Crystal record: Mo3Ga2B2 (Immm)

Mo3Ga2B2 was derived from Cr3B4 (Immm) by replacing Cr by Mo, then replacing 50% of the B by Ga in an ordered pattern.

The geometry is from r2SCAN (our DFT code, 500 eV cutoff) under symmetry constraints. Single-point runs followed with the hybrid HSE06 (our DFT code) and the hybrid HSE12s (our DFT code). Values from the machine-learned potential SevenNet-0 follow a separate relaxation.

Computing times, on virtual CPUs of a shared AMD EPYC server
Method | k-points | One run
r2SCAN (our DFT code) | 11×11×11 | 1.7 min on 1 CPU
r2SCAN (VASP) | 11×11×11 | not given
LAK (VASP) | 11×11×11 | not given
HSE06 (our DFT code) | 9×9×9 | 1.7 min on 8 CPUs
HSE12s (our DFT code) | 9×9×9 | 1.7 min on 8 CPUs
SevenNet-0 | n/a | under 1 s on 1 CPU
PBEsol+DMFT (w2dynamics) | 10×10×10 | not given
One run is the wall time to compute the 7-atom cell from scratch, at fixed geometry with those k-points, plus any analysis of its bands, orbitals and charges, which differs between methods. DMFT's k-points and times are for primitive cells, which can have fewer atoms, and one run covers its bands and all the iterations of its loop.

A machine-learned potential finds that this structure, once disturbed, distorts and gains at least 86 meV per atom. HSE06 tends to make a metal's bands too wide and its moments too large, so a GGA is often nearer to measurement. HSE12s tends to make a metal's bands too wide and its moments too large, so a GGA is often nearer to measurement. HSE12s is a refit of the screened hybrid HSE06, with more exact exchange of half the range. The density of states is a broadened average over interpolated bands, and can be 20% or more from the value at the Fermi level itself.

{"space_group": "Immm (No. 71)", "abc_angstrom": [3.295, 3.622, 14.631], "angles": [90, 90, 90], "sites": [["B", "4i", 0, 0, 0.4419], ["Ga", "4j", 0.5, 0, 0.1426], ["Mo", "2a", 0, 0, 0], ["Mo", "4j", 0, 0.5, 0.1789]]}

At 0 K, SevenNet-0 finds it unstable, with imaginary vibration in a supercell of 56 atoms (down to 140i cm⁻¹). In r2SCAN it is unstable against its elements.

Property | Method and value
Formation energy (eV/atom) | r2SCAN gives 0.100, SevenNet-0 gives −0.046
Volume per atom (Å³) | r2SCAN gives 12.47, SevenNet-0 gives 12.40
Bulk modulus (GPa) | SevenNet-0 gives 234
Density of states within 0.4 eV of E_F (states/eV per atom) | r2SCAN gives 0.64, HSE06 gives 0.52, HSE12s gives 0.52

It has no band gap in r2SCAN, and the states at the Fermi level are mainly Mo d. It has none in HSE06 or HSE12s either. Dynamical mean-field theory (PBEsol+DMFT in w2dynamics; U = 3.2 eV and J = 0.53 eV on Mo d) describes the paramagnet at 600 K. Such results depend on U and J. The paramagnet is a Fermi liquid. It has a mass enhancement of 1.2 and no large unscreened d moment.